Relaxed structures: SrPd2GaSi

In SrPd2GaSi, one Si atom in 8 was replaced by In or Sb. All runs used one cell of 40 atoms, in which the atoms and the lattice relaxed.

SrPd2GaSi (P4/nmm), relaxed in r2SCAN:
{"group": "P4/nmm", "origin": 2, "cell": {"a": 4.336, "c": 10.18}, "sites": [["Ga", "2b", 0.25, 0.75, 0.5], ["Pd", "2a", 0.25, 0.75, 0], ["Pd", "2c", 0.25, 0.25, 0.6408], ["Si", "2c", 0.25, 0.25, 0.8828], ["Sr", "2c", 0.25, 0.25, 0.2471]]}

In substituting for Si in SrPd2GaSi (P4/nmm), 1 in 8, relaxed in r2SCAN:
{"group": "I4mm", "cell": {"a": 8.79, "c": 20.205}, "sites": [["Ga", "8d", 0, 0.245, 0.7499], ["Ga", "8d", 0, 0.2492, 0.2491], ["In", "2a", 0, 0, 0.452], ["Pd", "2a", 0, 0, 0.3144], ["Pd", "2a", 0, 0, 0.8215], ["Pd", "4b", 0, 0.5, 0.3159], ["Pd", "8c", 0.2497, 0.2497, 0.1795], ["Pd", "8d", 0, 0.2424, 0.999], ["Pd", "8d", 0, 0.2888, 0.5064], ["Si", "2a", 0, 0, 0.9403], ["Si", "4b", 0, 0.5, 0.4348], ["Si", "8c", 0.2467, 0.2467, 0.557], ["Sr", "2a", 0, 0, 0.1222], ["Sr", "2a", 0, 0, 0.6231], ["Sr", "4b", 0, 0.5, 0.1281], ["Sr", "8c", 0.2487, 0.2487, 0.3763]]}

In substituting for Si in SrPd2GaSi (P4/nmm), 1 in 8, relaxed in PBEsol:
{"group": "I4mm", "cell": {"a": 8.709, "c": 20.104}, "sites": [["Ga", "8d", 0, 0.2452, 0.7497], ["Ga", "8d", 0, 0.2484, 0.2491], ["In", "2a", 0, 0, 0.4522], ["Pd", "2a", 0, 0, 0.3156], ["Pd", "2a", 0, 0, 0.821], ["Pd", "4b", 0, 0.5, 0.3156], ["Pd", "8c", 0.2495, 0.2495, 0.1794], ["Pd", "8d", 0, 0.2426, 0.999], ["Pd", "8d", 0, 0.2886, 0.5066], ["Si", "2a", 0, 0, 0.9397], ["Si", "4b", 0, 0.5, 0.4343], ["Si", "8c", 0.2472, 0.2472, 0.5575], ["Sr", "2a", 0, 0, 0.1221], ["Sr", "2a", 0, 0, 0.6228], ["Sr", "4b", 0, 0.5, 0.1283], ["Sr", "8c", 0.2487, 0.2487, 0.3764]]}

Sb substituting for Si in SrPd2GaSi (P4/nmm), 1 in 8, relaxed in r2SCAN:
{"group": "I4mm", "cell": {"a": 8.723, "c": 20.467}, "sites": [["Ga", "8d", 0, 0.251, 0.7505], ["Ga", "8d", 0, 0.2586, 0.2483], ["Pd", "2a", 0, 0, 0.3053], ["Pd", "2a", 0, 0, 0.8198], ["Pd", "4b", 0, 0.5, 0.3214], ["Pd", "8c", 0.2487, 0.2487, 0.6801], ["Pd", "8d", 0, 0.2436, 0.9997], ["Pd", "8d", 0, 0.2721, 0.5046], ["Sb", "2a", 0, 0, 0.4383], ["Si", "2a", 0, 0, 0.9399], ["Si", "4b", 0, 0.5, 0.4405], ["Si", "8c", 0.2496, 0.2496, 0.5595], ["Sr", "2a", 0, 0, 0.1252], ["Sr", "2a", 0, 0, 0.6236], ["Sr", "4b", 0, 0.5, 0.1243], ["Sr", "8c", 0.2495, 0.2495, 0.8762]]}

Sb substituting for Si in SrPd2GaSi (P4/nmm), 1 in 8, relaxed in PBEsol:
{"group": "I4mm", "cell": {"a": 8.644, "c": 20.346}, "sites": [["Ga", "8d", 0, 0.2499, 0.7503], ["Ga", "8d", 0, 0.2564, 0.2484], ["Pd", "2a", 0, 0, 0.3081], ["Pd", "2a", 0, 0, 0.8201], ["Pd", "4b", 0, 0.5, 0.3205], ["Pd", "8c", 0.2488, 0.2488, 0.6798], ["Pd", "8d", 0, 0.244, 0.9996], ["Pd", "8d", 0, 0.2725, 0.5048], ["Sb", "2a", 0, 0, 0.4398], ["Si", "2a", 0, 0, 0.9393], ["Si", "4b", 0, 0.5, 0.4392], ["Si", "8c", 0.2499, 0.2499, 0.5598], ["Sr", "2a", 0, 0, 0.1248], ["Sr", "2a", 0, 0, 0.6232], ["Sr", "4b", 0, 0.5, 0.1249], ["Sr", "8c", 0.2494, 0.2494, 0.8762]]}
